Relaxed structures: Sn2Ge3Si3

One point defect at a time was put into Sn2Ge3Si3: Ge-on-Si antisite (next to 3 Ge and 1 Sn); Ge vacancy (next to 2 Ge and 2 Si); Ge-on-Sn antisite (next to 2 Ge, 1 Si and 1 Sn). The perfect cell has 32 atoms. Its lattice was held, and the atoms relaxed.

Sn2Ge3Si3 (P1), relaxed in PBEsol (VASP):
32
Lattice="-6.7581 -6.1366 0.0018 -5.5275 2.0455 -7.0138 7.9887 -2.0455 -7.0174" pbc="T T T"
Si -3.585 -4.088 -12.538
Si -1.271 -4.093 -12.15
Ge -0.596 -2.047 -11.002
Ge -4.917 -4.09 -10.522
Ge 1.841 -2.044 -10.523
Si -4.29 -6.134 -9.334
Si 2.468 -4.089 -9.336
Si -4.29 -2.043 -9.334
Ge -1.932 -6.141 -8.944
Ge -8.69 -4.095 -8.942
Ge -1.932 -2.05 -8.944
Sn -1.366 -4.094 -7.45
Sn 5.392 -2.049 -7.452
Sn -1.366 -0.003 -7.45
Sn -8.125 -2.049 -7.448
Sn -5.368 -6.134 -6.975
Sn -12.126 -4.089 -6.973
Sn 1.39 -4.089 -6.977
Sn -5.368 -2.043 -6.975
Si -4.815 -4.088 -5.523
Si 1.943 -2.042 -5.524
Si -4.815 0.004 -5.523
Si -2.502 -4.093 -5.134
Si 4.257 -2.047 -5.136
Si -2.502 -0.002 -5.134
Ge -1.827 -6.138 -3.987
Ge -8.585 -4.092 -3.985
Ge -1.827 -2.047 -3.987
Ge -6.147 -4.09 -3.506
Ge 0.611 -2.044 -3.508
Si -5.521 -6.134 -2.319
Ge -3.162 -2.05 -1.928

A neutral Ge-on-Si antisite (next to 3 Ge and 1 Sn) in Sn2Ge3Si3 (P1), 32-atom cell, relaxed in PBEsol (VASP):
32
Lattice="-6.7581 -6.1366 0.0018 -5.5275 2.0455 -7.0138 7.9887 -2.0455 -7.0174" pbc="T T T"
Si -3.588 -4.084 -12.551
Si -1.278 -4.097 -12.152
Ge -0.605 -2.053 -11.006
Ge -4.927 -4.053 -10.546
Ge 1.829 -2.076 -10.546
Ge -4.293 -6.132 -9.333
Si 2.466 -4.094 -9.338
Si -4.291 -2.035 -9.335
Ge -1.887 -6.142 -8.932
Ge -8.69 -4.096 -8.942
Ge -1.933 -2.052 -8.944
Sn -1.355 -4.088 -7.445
Sn 5.398 -2.059 -7.448
Sn -8.129 -2.049 -7.448
Sn -1.376 -0.005 -7.448
Sn -12.124 -4.094 -6.972
Sn 1.399 -4.077 -6.979
Sn -5.373 -2.046 -6.982
Sn -5.387 -6.133 -6.941
Si -4.815 -4.079 -5.517
Si 1.947 -2.043 -5.512
Si -4.814 -0.005 -5.529
Si -2.504 -4.089 -5.137
Si 4.26 -2.046 -5.134
Si -2.505 -0.005 -5.131
Ge -1.833 -6.132 -3.99
Ge -8.577 -4.095 -3.989
Ge -1.824 -2.048 -3.986
Ge -6.144 -4.091 -3.504
Ge 0.612 -2.04 -3.501
Si -5.52 -6.133 -2.317
Ge -3.164 -2.052 -1.931

A neutral Ge vacancy (next to 2 Ge and 2 Si) in Sn2Ge3Si3 (P1), 32-atom cell, relaxed in PBEsol (VASP):
31
Lattice="-6.7581 -6.1366 0.0018 -5.5275 2.0455 -7.0138 7.9887 -2.0455 -7.0174" pbc="T T T"
Sn -4.221 -6.114 -13.918
Si -3.604 -4.054 -12.488
Si -1.294 -4.103 -12.029
Ge -0.604 -2.026 -10.924
Ge -0.796 -6.095 -10.662
Ge -4.926 -4.122 -10.454
Ge 1.873 -1.984 -10.428
Si 2.417 -4.069 -9.269
Si -4.316 -2.052 -9.296
Si -4.035 -6.081 -9.246
Ge -8.733 -4.092 -8.842
Ge -1.952 -2.231 -8.848
Sn -1.581 -4.679 -7.62
Sn 5.289 -1.643 -7.473
Sn -1.384 -0.074 -7.358
Sn -8.151 -1.977 -7.344
Sn -5.351 -6.138 -6.972
Sn 1.211 -4.113 -6.955
Sn -5.384 -2.056 -6.919
Si -4.859 -4.114 -5.451
Si 1.864 -2.06 -5.489
Si -4.835 0.003 -5.469
Si -2.524 -4.13 -5.132
Si 4.202 -2.052 -5.101
Si -2.524 0.075 -5
Ge -1.886 -6.157 -3.904
Ge -1.885 -2.045 -3.945
Ge -6.25 -4.071 -3.438
Ge 0.567 -2.023 -3.446
Si -5.573 -6.106 -2.241
Ge -3.206 -1.894 -1.836

A neutral Ge-on-Sn antisite (next to 2 Ge, 1 Si and 1 Sn) in Sn2Ge3Si3 (P1), 32-atom cell, relaxed in PBEsol (VASP):
32
Lattice="-6.7581 -6.1366 0.0018 -5.5275 2.0455 -7.0138 7.9887 -2.0455 -7.0174" pbc="T T T"
Si -3.556 -4.085 -12.561
Si -1.217 -4.096 -12.274
Ge -0.588 -2.067 -11.031
Ge -4.9 -4.08 -10.537
Ge 1.853 -2.053 -10.516
Si -4.291 -6.13 -9.339
Si 2.485 -4.11 -9.324
Si -4.311 -2.039 -9.325
Ge -1.928 -6.141 -8.975
Ge -1.941 -2.049 -8.96
Ge -8.654 -4.004 -8.853
Sn -1.373 -4.094 -7.453
Sn 5.385 -2.054 -7.451
Ge -8.133 -2.048 -7.449
Sn -1.358 0 -7.447
Sn -5.357 -6.134 -6.971
Sn -12.132 -4.088 -6.974
Sn 1.383 -4.085 -6.979
Sn -5.498 -2.044 -6.998
Si -4.835 -4.068 -5.533
Si 1.954 -2.044 -5.522
Si -4.84 -0.015 -5.538
Si -2.512 -4.075 -5.133
Si 4.265 -2.03 -5.115
Si -2.52 -0.037 -5.131
Ge -1.832 -6.109 -3.953
Ge -8.588 -4.093 -4.036
Ge -1.826 -2.058 -3.935
Ge -6.154 -4.098 -3.509
Ge 0.63 -2.033 -3.5
Si -5.492 -6.118 -2.301
Ge -3.141 -2.144 -1.839
